Relaxed structures: GeTe

In GeTe, every Te atom was replaced by S or Se. Each began in the structure of GeTe, and the atoms and the lattice relaxed within its symmetry.

GeTe (started in Fm-3m), relaxed in revTPSS (VASP):
{"group": "I4/mmm", "cell": {"a": 4.136, "c": 5.845}, "sites": [["Ge", "2a", 0, 0, 0], ["Te", "2b", 0, 0, 0.5]]}

GeS (Pnma), relaxed in PBEsol (GPAW):
{"group": "Pnma", "cell": {"a": 10.325, "b": 3.67, "c": 4.131}, "sites": [["Ge", "4c", 0.1198, 0.25, 0.1159], ["S", "4c", 0.1478, 0.75, 0.5037]]}

GeS (Pnma), relaxed in revTPSS (VASP):
{"group": "Pnma", "cell": {"a": 10.153, "b": 3.662, "c": 4.017}, "sites": [["Ge", "4c", 0.1171, 0.25, 0.0998], ["S", "4c", 0.1466, 0.75, 0.4995]]}

GeS (Pnma), relaxed in LDA (CP2K):
{"group": "Pnma", "cell": {"a": 10.179, "b": 3.624, "c": 4.145}, "sites": [["Ge", "4c", 0.1185, 0.25, 0.1233], ["S", "4c", 0.1476, 0.75, 0.5035]]}

GeSe (started in Fm-3m), unstable to distortion according to a learned potential, relaxed in revTPSS (VASP):
{"group": "I4/mmm", "cell": {"a": 3.901, "c": 5.522}, "sites": [["Ge", "2a", 0, 0, 0], ["Se", "2b", 0, 0, 0.5]]}
